Relaxed structures: BaMgAsH

In BaMgAsH, one As atom in 9 was replaced by S, Ge or Se. All runs used one cell of 36 atoms, in which the atoms and the lattice relaxed.

BaMgAsH (P3m1), relaxed in r2SCAN+D3(BJ):
{"group": "P3m1", "cell": {"a": 4.488, "c": 5.034}, "sites": [["As", "1b", "1/3", "2/3", 0.4582], ["Ba", "1a", 0, 0, 0.998], ["H", "1c", "2/3", "1/3", 0.9174], ["Mg", "1c", "2/3", "1/3", 0.5353]]}

S substituting for As in BaMgAsH (P3m1), 1 in 9, relaxed in r2SCAN:
{"group": "R3m", "cell": {"a": 13.425, "c": 15.653}, "sites": [["As", "3a", 0, 0, 0.0402], ["As", "3a", 0, 0, 0.3729], ["As", "18c", 0.0028, 0.3361, 0.3738], ["Ba", "9b", 0.1037, 0.5519, 0.2209], ["Ba", "9b", 0.1068, 0.5534, 0.5649], ["Ba", "9b", 0.1108, 0.2216, 0.2283], ["H", "9b", 0.2079, 0.104, 0.8522], ["H", "9b", 0.2209, 0.1105, 0.5258], ["H", "9b", 0.2212, 0.1106, 0.1935], ["Mg", "9b", 0.214, 0.107, 0.7321], ["Mg", "9b", 0.2221, 0.4442, 0.7388], ["Mg", "9b", 0.2222, 0.4444, 0.0702], ["S", "3a", 0, 0, 0.6911]]}

S substituting for As in BaMgAsH (P3m1), 1 in 9, relaxed in PBEsol (doubtful: it relaxed to a cell whose proportions differ from the given one's by over 8%):
{"group": "R3m", "cell": {"a": 13.485, "c": 14.475}, "sites": [["As", "3a", 0, 0, 0.0432], ["As", "3a", 0, 0, 0.3805], ["As", "18c", 0.0015, 0.3337, 0.7117], ["Ba", "9b", 0.1026, 0.5513, 0.2152], ["Ba", "9b", 0.1105, 0.5553, 0.5517], ["Ba", "9b", 0.1111, 0.5555, 0.888], ["H", "9b", 0.2148, 0.1074, 0.8551], ["H", "9b", 0.2202, 0.1101, 0.5447], ["H", "9b", 0.222, 0.111, 0.2051], ["Mg", "9b", 0.2176, 0.1088, 0.7181], ["Mg", "9b", 0.2208, 0.1104, 0.067], ["Mg", "9b", 0.2219, 0.4438, 0.0642], ["S", "3a", 0, 0, 0.7057]]}

S substituting for As in BaMgAsH (P3m1), 1 in 9, relaxed in r2SCAN+D3(BJ):
{"group": "R3m", "cell": {"a": 13.383, "c": 15.358}, "sites": [["As", "3a", 0, 0, 0.0401], ["As", "3a", 0, 0, 0.3738], ["As", "18c", 0.0002, 0.3309, 0.708], ["Ba", "9b", 0.1038, 0.5519, 0.2202], ["Ba", "9b", 0.1069, 0.5535, 0.5626], ["Ba", "9b", 0.1109, 0.2218, 0.2269], ["H", "9b", 0.2092, 0.1046, 0.8533], ["H", "9b", 0.2207, 0.1103, 0.5277], ["H", "9b", 0.2209, 0.1104, 0.1948], ["Mg", "9b", 0.2146, 0.1073, 0.7311], ["Mg", "9b", 0.222, 0.111, 0.0712], ["Mg", "9b", 0.2222, 0.4443, 0.0696], ["S", "3a", 0, 0, 0.6933]]}

Ge substituting for As in BaMgAsH (P3m1), 1 in 9, spin-polarized, relaxed in r2SCAN:
{"group": "R3m", "cell": {"a": 13.598, "c": 15.187}, "sites": [["As", "3a", 0, 0, 0.0384], ["As", "3a", 0, 0, 0.3764], ["As", "18c", 0.0003, 0.3353, 0.7087], ["Ba", "9b", 0.1081, 0.554, 0.5537], ["Ba", "9b", 0.1082, 0.5541, 0.2236], ["Ba", "9b", 0.1108, 0.2215, 0.2219], ["Ge", "3a", 0, 0, 0.7105], ["H", "9b", 0.2202, 0.1101, 0.1929], ["H", "9b", 0.2211, 0.1106, 0.8593], ["H", "9b", 0.2214, 0.1107, 0.5305], ["Mg", "9b", 0.2204, 0.4408, 0.3986], ["Mg", "9b", 0.2204, 0.1102, 0.0664], ["Mg", "9b", 0.2217, 0.1109, 0.4028]]}

Ge substituting for As in BaMgAsH (P3m1), 1 in 9, spin-polarized, relaxed in PBEsol:
{"group": "R3m", "cell": {"a": 13.595, "c": 14.352}, "sites": [["As", "3a", 0, 0, 0.0398], ["As", "3a", 0, 0, 0.3787], ["As", "18c", 0.0003, 0.3352, 0.7102], ["Ba", "9b", 0.1077, 0.5538, 0.2204], ["Ba", "9b", 0.108, 0.554, 0.5503], ["Ba", "9b", 0.1103, 0.2207, 0.2191], ["Ge", "3a", 0, 0, 0.7115], ["H", "9b", 0.2205, 0.1102, 0.199], ["H", "9b", 0.2208, 0.1104, 0.8657], ["H", "9b", 0.2218, 0.1109, 0.5394], ["Mg", "9b", 0.2205, 0.1102, 0.0606], ["Mg", "9b", 0.2209, 0.4418, 0.3921], ["Mg", "9b", 0.2222, 0.1111, 0.3987]]}

Ge substituting for As in BaMgAsH (P3m1), 1 in 9, spin-polarized, relaxed in r2SCAN+D3(BJ):
{"group": "R3m", "cell": {"a": 13.545, "c": 14.936}, "sites": [["As", "3a", 0, 0, 0.0388], ["As", "3a", 0, 0, 0.3771], ["As", "18c", 0.0003, 0.3353, 0.7091], ["Ba", "9b", 0.1081, 0.554, 0.5527], ["Ba", "9b", 0.1082, 0.5541, 0.2227], ["Ba", "9b", 0.1107, 0.2213, 0.2211], ["Ge", "3a", 0, 0, 0.7106], ["H", "9b", 0.2203, 0.1101, 0.1941], ["H", "9b", 0.2211, 0.1105, 0.8605], ["H", "9b", 0.2216, 0.1108, 0.5322], ["Mg", "9b", 0.2205, 0.1102, 0.0654], ["Mg", "9b", 0.2205, 0.441, 0.3975], ["Mg", "9b", 0.2219, 0.1109, 0.4022]]}

Se substituting for As in BaMgAsH (P3m1), 1 in 9, relaxed in r2SCAN:
{"group": "R3m", "cell": {"a": 13.46, "c": 15.692}, "sites": [["As", "3a", 0, 0, 0.0383], ["As", "3a", 0, 0, 0.371], ["As", "18c", 0.0003, 0.3329, 0.7057], ["Ba", "9b", 0.1055, 0.5528, 0.2244], ["Ba", "9b", 0.1082, 0.5541, 0.5634], ["Ba", "9b", 0.1107, 0.2214, 0.2274], ["H", "9b", 0.214, 0.107, 0.8534], ["H", "9b", 0.2204, 0.1102, 0.5258], ["H", "9b", 0.2219, 0.1109, 0.1918], ["Mg", "9b", 0.2207, 0.4414, 0.4007], ["Mg", "9b", 0.2209, 0.1105, 0.4039], ["Mg", "9b", 0.222, 0.111, 0.0709], ["Se", "3a", 0, 0, 0.6979]]}

Se substituting for As in BaMgAsH (P3m1), 1 in 9, relaxed in PBEsol (doubtful: it relaxed to a cell whose proportions differ from the given one's by over 8%):
{"group": "R3m", "cell": {"a": 13.527, "c": 14.511}, "sites": [["As", "3a", 0, 0, 0.0419], ["As", "3a", 0, 0, 0.3793], ["As", "18c", 0.0003, 0.3318, 0.0446], ["Ba", "9b", 0.1047, 0.5524, 0.2173], ["Ba", "9b", 0.1098, 0.5549, 0.5512], ["Ba", "9b", 0.1108, 0.2216, 0.2201], ["H", "9b", 0.2177, 0.1088, 0.8577], ["H", "9b", 0.221, 0.1105, 0.5427], ["H", "9b", 0.2216, 0.1108, 0.2027], ["Mg", "9b", 0.2204, 0.4408, 0.3879], ["Mg", "9b", 0.2204, 0.1102, 0.0654], ["Mg", "9b", 0.222, 0.111, 0.3985], ["Se", "3a", 0, 0, 0.7074]]}

Se substituting for As in BaMgAsH (P3m1), 1 in 9, relaxed in r2SCAN+D3(BJ):
{"group": "R3m", "cell": {"a": 13.411, "c": 15.433}, "sites": [["As", "3a", 0, 0, 0.0382], ["As", "3a", 0, 0, 0.3718], ["As", "18c", 0.0001, 0.334, 0.373], ["Ba", "9b", 0.1055, 0.5527, 0.2238], ["Ba", "9b", 0.1083, 0.5541, 0.5616], ["Ba", "9b", 0.1107, 0.2214, 0.2264], ["H", "9b", 0.2144, 0.1072, 0.8541], ["H", "9b", 0.2204, 0.1102, 0.5277], ["H", "9b", 0.2216, 0.1108, 0.1929], ["Mg", "9b", 0.2206, 0.4413, 0.3996], ["Mg", "9b", 0.2211, 0.1105, 0.4037], ["Mg", "9b", 0.2216, 0.1108, 0.0702], ["Se", "3a", 0, 0, 0.6987]]}
